Relaxed structures from a DFT study of interstitial W in C (Fd-3m)

They can include metastable forms and reference structures, such as a clean host or a free molecule. Learned potentials proposed many of the starting structures, and made any amorphous part.

A periodic cell (C128W, charge -4), relaxed in DD-RSH-CAM:
129
Lattice="7.1195 -7.1195 0 7.1195 0 7.1195 0 -7.1195 7.1195" pbc="T T T"
C 6.683 -5.815 1.347
C 1.344 -0.472 1.342
C 4.951 -4.015 1.386
C 3.151 -2.232 1.366
C 7.556 -8.486 2.221
C 5.781 -6.708 2.235
C 4.062 -4.944 2.289
C 2.292 -3.114 2.319
C 6.677 -7.625 3.097
C 8.47 -5.855 3.086
C 4.909 -5.811 3.145
C 6.667 -4.037 3.115
C 1.353 -2.254 3.124
C 4.919 -2.247 3.141
C 3.13 -0.473 3.124
C 3.164 -4.01 3.181
C 7.571 -10.258 4.01
C 5.773 -8.49 4.016
C 9.344 -8.5 3.996
C 7.541 -6.759 3.96
C 4.001 -6.701 4.019
C 2.237 -4.914 4.029
C 5.759 -4.934 4.004
C 4.027 -3.142 4.04
C 8.352 -4.278 4.692
C 6.574 -5.889 4.819
C 6.675 -9.381 4.902
C 4.892 -7.593 4.913
C 8.465 -7.637 4.866
C 3.116 -5.804 4.914
C 10.249 -5.825 4.912
C 1.34 -4.029 4.907
C 4.883 -4.025 4.908
C 6.685 -2.267 4.932
C 3.118 -2.249 4.906
C 4.905 -0.47 4.912
C 7.605 -5.223 5.455
C 7.566 -12.034 5.797
C 5.785 -10.26 5.801
C 9.343 -10.259 5.797
C 4.035 -8.463 5.792
C 7.561 -8.495 5.783
C 11.107 -8.468 5.803
C 9.351 -6.766 5.752
C 2.226 -6.685 5.798
C 5.751 -6.718 5.783
C 3.999 -4.918 5.801
C 5.704 -3.124 5.787
C 8.314 -6.028 6.43
C 6.681 -11.15 6.69
C 4.913 -9.36 6.697
C 8.454 -9.373 6.684
C 3.144 -7.559 6.703
C 6.653 -7.613 6.68
C 10.232 -7.595 6.679
C 1.338 -5.805 6.688
C 4.883 -5.814 6.691
C 12.032 -5.825 6.692
C 3.109 -4.027 6.692
W 8.474 -4.004 6.718
C 4.849 -2.225 6.68
C 6.651 -0.438 6.696
C 6.397 -3.885 6.826
C 10.467 -4.146 6.943
C 7.544 -6.715 7.513
C 7.563 -13.816 7.577
C 5.8 -12.039 7.587
C 9.341 -12.039 7.578
C 7.568 -10.26 7.578
C 11.1 -10.254 7.583
C 4.088 -10.234 7.623
C 5.787 -8.483 7.572
C 9.339 -8.478 7.571
C 2.257 -8.425 7.59
C 12.861 -8.428 7.598
C 4.015 -6.685 7.574
C 11.133 -6.721 7.593
C 5.725 -4.926 7.592
C 7.087 -3.039 7.605
C 9.693 -4.865 7.91
C 8.457 -7.577 8.446
C 6.705 -5.786 8.434
C 8.455 -11.154 8.468
C 6.685 -9.367 8.471
C 10.221 -9.37 8.47
C 4.914 -7.577 8.468
C 11.991 -7.583 8.464
C 3.117 -5.811 8.467
C 4.858 -4.037 8.495
C 6.584 -2.168 8.514
C 10.329 -5.904 8.556
C 8.742 -4.136 8.7
C 9.344 -13.839 9.336
C 5.81 -6.685 9.348
C 7.566 -12.052 9.351
C 11.111 -12.033 9.368
C 5.811 -10.264 9.375
C 9.341 -10.264 9.36
C 12.87 -10.237 9.391
C 4.031 -8.467 9.366
C 7.573 -8.475 9.351
C 11.108 -8.479 9.364
C 9.356 -6.716 9.365
C 7.629 -4.915 9.362
C 10.236 -11.161 10.248
C 8.462 -9.377 10.249
C 6.689 -7.583 10.246
C 10.221 -7.581 10.236
C 4.907 -5.805 10.245
C 6.69 -4.017 10.232
C 11.985 -9.381 10.273
C 8.461 -5.817 10.258
C 11.141 -13.82 11.139
C 9.374 -12.092 11.079
C 12.907 -12.027 11.137
C 7.562 -10.308 11.124
C 5.805 -8.486 11.146
C 9.359 -8.445 11.107
C 7.575 -6.682 11.133
C 11.108 -10.256 11.152
C 12.004 -11.146 12.048
C 10.274 -9.296 11.973
C 8.441 -7.547 12.01
C 6.675 -5.801 12.025
C 9.236 -9.79 12.727
C 12.904 -13.812 12.926
C 7.535 -8.4 12.919
C 11.139 -12.052 12.976
C 8.585 -9.072 13.665

A periodic cell (C128W, charge -3, net moment 1 μB), relaxed in DD-RSH-CAM:
129
Lattice="7.1195 -7.1195 0 7.1195 0 7.1195 0 -7.1195 7.1195" pbc="T T T"
C 6.683 -5.812 1.346
C 1.345 -0.466 1.344
C 4.945 -4.014 1.384
C 3.144 -2.228 1.364
C 7.562 -8.486 2.228
C 5.783 -6.707 2.235
C 4.056 -4.94 2.287
C 2.283 -3.109 2.312
C 6.677 -7.621 3.102
C 8.472 -5.856 3.083
C 4.907 -5.812 3.142
C 6.666 -4.037 3.114
C 1.349 -2.25 3.129
C 4.917 -2.248 3.139
C 3.128 -0.473 3.124
C 3.162 -4.014 3.176
C 7.569 -10.258 4.015
C 5.776 -8.489 4.017
C 9.345 -8.499 4
C 7.544 -6.758 3.962
C 4.001 -6.699 4.019
C 2.236 -4.914 4.029
C 5.759 -4.932 4.004
C 4.024 -3.142 4.04
C 8.351 -4.292 4.679
C 6.569 -5.889 4.826
C 6.674 -9.38 4.905
C 4.893 -7.59 4.913
C 8.466 -7.638 4.867
C 3.116 -5.803 4.914
C 10.251 -5.828 4.909
C 1.339 -4.029 4.909
C 4.887 -4.026 4.909
C 3.119 -2.251 4.908
C 6.689 -2.264 4.929
C 4.906 -0.472 4.911
C 7.608 -5.235 5.462
C 7.565 -12.034 5.799
C 5.784 -10.259 5.803
C 9.343 -10.259 5.798
C 4.035 -8.458 5.79
C 7.561 -8.495 5.785
C 11.111 -8.471 5.801
C 9.361 -6.767 5.75
C 2.225 -6.682 5.798
C 5.751 -6.718 5.783
C 4 -4.917 5.801
C 5.717 -3.121 5.79
C 8.33 -6.022 6.432
C 6.679 -11.149 6.691
C 4.911 -9.359 6.695
C 8.454 -9.373 6.684
C 3.144 -7.556 6.701
C 6.655 -7.612 6.679
C 10.236 -7.597 6.68
C 1.337 -5.803 6.688
C 4.883 -5.813 6.691
C 12.032 -5.826 6.692
C 3.111 -4.027 6.691
W 8.476 -3.999 6.676
C 4.857 -2.223 6.68
C 6.653 -0.435 6.689
C 6.407 -3.899 6.819
C 10.465 -4.152 6.943
C 7.549 -6.717 7.513
C 7.562 -13.812 7.577
C 5.798 -12.039 7.587
C 9.342 -12.038 7.578
C 7.567 -10.261 7.578
C 11.105 -10.254 7.584
C 4.081 -10.232 7.621
C 5.788 -8.482 7.572
C 9.341 -8.48 7.572
C 2.252 -8.418 7.593
C 12.863 -8.435 7.59
C 4.015 -6.684 7.574
C 11.133 -6.722 7.591
C 5.723 -4.926 7.595
C 7.12 -3.062 7.618
C 9.67 -4.86 7.91
C 8.458 -7.581 8.446
C 6.704 -5.788 8.437
C 8.456 -11.153 8.468
C 6.684 -9.368 8.47
C 10.224 -9.37 8.47
C 4.914 -7.578 8.467
C 11.999 -7.585 8.465
C 3.118 -5.81 8.467
C 4.859 -4.038 8.496
C 6.591 -2.179 8.52
C 10.314 -5.901 8.553
C 8.709 -4.122 8.691
C 9.343 -13.838 9.336
C 7.566 -12.052 9.35
C 5.809 -6.687 9.349
C 11.113 -12.034 9.368
C 5.808 -10.264 9.372
C 9.342 -10.265 9.36
C 12.867 -10.243 9.393
C 4.028 -8.468 9.365
C 7.573 -8.479 9.351
C 11.111 -8.48 9.363
C 9.354 -6.717 9.366
C 7.622 -4.919 9.371
C 10.236 -11.162 10.248
C 6.69 -7.584 10.246
C 10.222 -7.579 10.236
C 4.907 -5.806 10.246
C 6.686 -4.021 10.243
C 8.463 -9.38 10.251
C 11.99 -9.381 10.271
C 8.459 -5.817 10.261
C 11.141 -13.823 11.138
C 9.376 -12.098 11.073
C 12.903 -12.028 11.142
C 7.562 -10.314 11.121
C 5.804 -8.486 11.144
C 9.359 -8.443 11.105
C 7.573 -6.68 11.133
C 11.107 -10.255 11.153
C 10.277 -9.286 11.971
C 8.44 -7.544 12.008
C 6.674 -5.8 12.027
C 12.001 -11.147 12.051
C 9.248 -9.773 12.738
C 12.903 -13.811 12.926
C 7.536 -8.393 12.912
C 11.139 -12.055 12.978
C 8.577 -9.067 13.671

A periodic cell (C128W, charge +3, net moment 1 μB), relaxed in DD-RSH-CAM:
129
Lattice="7.1195 -7.1195 0 7.1195 0 7.1195 0 -7.1195 7.1195" pbc="T T T"
C 3.121 -2.24 1.315
C 6.733 -5.777 1.41
C 4.903 -3.994 1.356
C 1.37 -0.461 1.359
C 7.569 -8.464 2.236
C 4.008 -4.897 2.229
C 2.231 -3.124 2.215
C 5.795 -6.685 2.258
C 3.052 -0.49 3.038
C 6.679 -7.57 3.127
C 4.898 -5.785 3.123
C 8.438 -5.783 3.1
C 3.123 -4.009 3.107
C 6.67 -3.996 3.119
C 1.336 -2.234 3.108
C 4.892 -2.249 3.081
C 7.576 -10.224 4.002
C 5.781 -8.451 4.003
C 9.321 -8.471 3.995
C 4.004 -6.672 4.004
C 7.557 -6.673 4.004
C 2.24 -4.891 3.996
C 5.782 -4.891 4.005
C 4 -3.125 3.994
C 4.729 -0.663 4.739
C 10.081 -5.742 4.838
C 6.676 -9.336 4.886
C 4.894 -7.56 4.89
C 8.441 -7.567 4.886
C 3.123 -5.782 4.89
C 6.67 -5.782 4.89
C 1.374 -3.977 4.887
C 4.893 -4.005 4.889
C 8.425 -3.985 4.88
C 3.086 -2.255 4.886
C 6.663 -2.22 4.897
C 7.641 -11.963 5.789
C 5.774 -10.21 5.774
C 9.342 -10.23 5.777
C 7.557 -8.451 5.778
C 11.073 -8.503 5.768
C 4 -8.447 5.774
C 2.239 -6.674 5.783
C 5.781 -6.671 5.776
C 9.309 -6.666 5.781
C 4.004 -4.891 5.777
C 7.552 -4.889 5.775
C 5.779 -3.116 5.779
C 13.068 -6.843 6.479
C 6.673 -11.122 6.673
C 4.891 -9.336 6.665
C 8.45 -9.338 6.665
C 3.122 -7.566 6.666
C 6.67 -7.561 6.663
C 10.232 -7.558 6.664
C 1.373 -5.792 6.687
C 4.894 -5.782 6.661
C 8.441 -5.779 6.668
C 3.115 -4.001 6.663
C 6.672 -4.004 6.664
C 10.207 -3.977 6.681
C 4.896 -2.238 6.669
C 8.469 -2.24 6.668
C 6.853 -0.601 6.842
C 12.232 -5.968 7.109
C 11.112 -10.227 7.549
C 5.78 -8.451 7.549
C 4.002 -6.672 7.546
C 5.781 -4.89 7.545
C 7.649 -13.795 7.647
C 9.345 -12.002 7.555
C 4.015 -10.239 7.553
C 7.558 -10.22 7.557
C 2.238 -8.463 7.557
C 12.893 -8.53 7.639
C 9.333 -8.446 7.555
C 7.559 -6.671 7.55
C 9.343 -4.905 7.554
C 7.569 -3.129 7.558
C 5.847 -11.979 7.685
C 11.098 -6.724 7.663
C 8.447 -11.115 8.445
C 6.667 -9.336 8.445
C 10.226 -9.335 8.443
C 4.89 -7.568 8.426
C 8.448 -7.555 8.445
C 3.101 -5.783 8.423
C 6.679 -5.779 8.426
C 4.889 -3.992 8.422
C 8.466 -4.01 8.44
C 12.008 -7.613 8.521
C 10.229 -5.787 8.469
C 6.689 -2.258 8.477
C 9.331 -13.793 9.325
C 11.082 -11.988 9.279
C 5.781 -10.231 9.339
C 9.321 -10.214 9.321
C 12.891 -10.224 9.327
C 4.001 -8.474 9.308
C 7.552 -8.442 9.333
C 5.784 -6.67 9.296
C 9.343 -6.673 9.339
C 7.579 -4.9 9.317
C 7.577 -12 9.369
C 11.108 -8.463 9.36
C 4.868 -5.754 10.081
C 10.203 -11.1 10.195
C 8.438 -9.328 10.226
C 12.009 -9.326 10.218
C 10.229 -7.558 10.237
C 6.66 -7.549 10.224
C 8.484 -5.778 10.208
C 6.722 -3.97 10.186
C 12.845 -11.839 10.926
C 10.988 -13.858 10.974
C 9.278 -11.982 11.067
C 7.545 -10.216 11.119
C 11.071 -10.162 11.063
C 5.768 -8.489 11.081
C 9.329 -8.44 11.117
C 7.614 -6.673 11.095
C 11.959 -10.97 11.934
C 10.211 -9.314 12
C 8.47 -7.565 12.024
C 6.964 -5.73 11.995
W 12.228 -13.082 12.271
C 10.902 -11.814 12.746
C 9.32 -10.214 12.887
C 7.593 -8.483 12.91

A periodic cell (C128W, charge -2), relaxed in DD-RSH-CAM:
129
Lattice="7.1195 -7.1195 0 7.1195 0 7.1195 0 -7.1195 7.1195" pbc="T T T"
C 6.68 -5.811 1.346
C 4.939 -4.016 1.383
C 3.139 -2.226 1.361
C 1.341 -0.456 1.354
C 7.561 -8.475 2.235
C 5.781 -6.705 2.235
C 4.047 -4.939 2.283
C 2.265 -3.104 2.298
C 6.674 -7.614 3.107
C 8.472 -5.853 3.084
C 4.902 -5.811 3.138
C 6.663 -4.036 3.112
C 1.342 -2.245 3.128
C 4.913 -2.25 3.136
C 3.126 -0.473 3.124
C 3.152 -4.018 3.166
C 7.566 -10.258 4.016
C 5.776 -8.488 4.018
C 9.344 -8.496 4.002
C 7.545 -6.754 3.966
C 3.999 -6.7 4.018
C 2.232 -4.916 4.027
C 5.757 -4.931 4.004
C 4.018 -3.141 4.034
C 8.363 -4.279 4.674
C 6.569 -5.887 4.832
C 6.672 -9.38 4.904
C 4.894 -7.587 4.911
C 8.464 -7.637 4.867
C 3.116 -5.803 4.913
C 10.254 -5.83 4.905
C 1.337 -4.029 4.908
C 4.884 -4.027 4.908
C 3.117 -2.252 4.906
C 6.687 -2.266 4.926
C 4.907 -0.474 4.909
C 7.616 -5.236 5.469
C 9.37 -6.77 5.749
C 7.564 -12.034 5.798
C 5.782 -10.259 5.802
C 9.343 -10.26 5.797
C 7.561 -8.497 5.785
C 11.112 -8.474 5.798
C 4.03 -8.449 5.787
C 2.226 -6.68 5.797
C 5.753 -6.717 5.785
C 4 -4.917 5.8
C 5.717 -3.119 5.793
C 8.36 -6.011 6.448
W 8.477 -3.992 6.65
C 6.676 -11.15 6.69
C 4.907 -9.358 6.69
C 8.453 -9.375 6.683
C 6.658 -7.61 6.677
C 10.239 -7.604 6.679
C 3.144 -7.55 6.699
C 1.336 -5.801 6.688
C 4.887 -5.81 6.69
C 12.034 -5.832 6.693
C 3.111 -4.028 6.69
C 4.859 -2.222 6.68
C 6.657 -0.437 6.688
C 6.415 -3.891 6.826
C 10.468 -4.167 6.947
C 7.553 -6.719 7.516
C 7.562 -13.809 7.579
C 5.795 -12.041 7.587
C 9.343 -12.037 7.578
C 7.565 -10.261 7.577
C 11.108 -10.255 7.583
C 4.074 -10.231 7.618
C 5.787 -8.48 7.57
C 9.342 -8.485 7.571
C 2.249 -8.408 7.606
C 12.865 -8.436 7.587
C 4.016 -6.681 7.575
C 11.132 -6.728 7.587
C 5.731 -4.925 7.596
C 7.155 -3.049 7.62
C 9.661 -4.853 7.915
C 8.458 -7.59 8.447
C 6.702 -5.792 8.439
C 8.454 -11.153 8.467
C 6.68 -9.369 8.468
C 10.225 -9.373 8.469
C 4.911 -7.578 8.466
C 12 -7.587 8.466
C 10.298 -5.912 8.546
C 3.119 -5.807 8.467
C 4.863 -4.038 8.495
C 6.601 -2.173 8.522
C 8.681 -4.128 8.68
C 9.344 -13.832 9.34
C 7.566 -12.051 9.349
C 5.807 -6.689 9.348
C 11.116 -12.035 9.366
C 5.803 -10.265 9.369
C 9.342 -10.266 9.358
C 12.87 -10.246 9.391
C 4.024 -8.469 9.364
C 7.568 -8.482 9.35
C 11.113 -8.484 9.363
C 9.349 -6.726 9.368
C 7.612 -4.929 9.378
C 10.239 -11.162 10.243
C 8.459 -9.381 10.247
C 6.687 -7.587 10.245
C 10.222 -7.586 10.239
C 4.907 -5.807 10.245
C 6.684 -4.024 10.247
C 11.994 -9.382 10.268
C 8.457 -5.823 10.262
C 11.143 -13.824 11.136
C 9.382 -12.097 11.067
C 12.901 -12.031 11.143
C 7.555 -10.316 11.113
C 11.106 -10.258 11.148
C 5.801 -8.487 11.142
C 9.349 -8.444 11.103
C 7.57 -6.683 11.133
C 10.271 -9.283 11.959
C 8.44 -7.545 12.006
C 6.673 -5.801 12.027
C 12 -11.148 12.052
C 9.323 -9.784 12.821
C 12.905 -13.814 12.924
C 7.539 -8.389 12.908
C 11.143 -12.064 12.975
C 8.58 -9.059 13.696
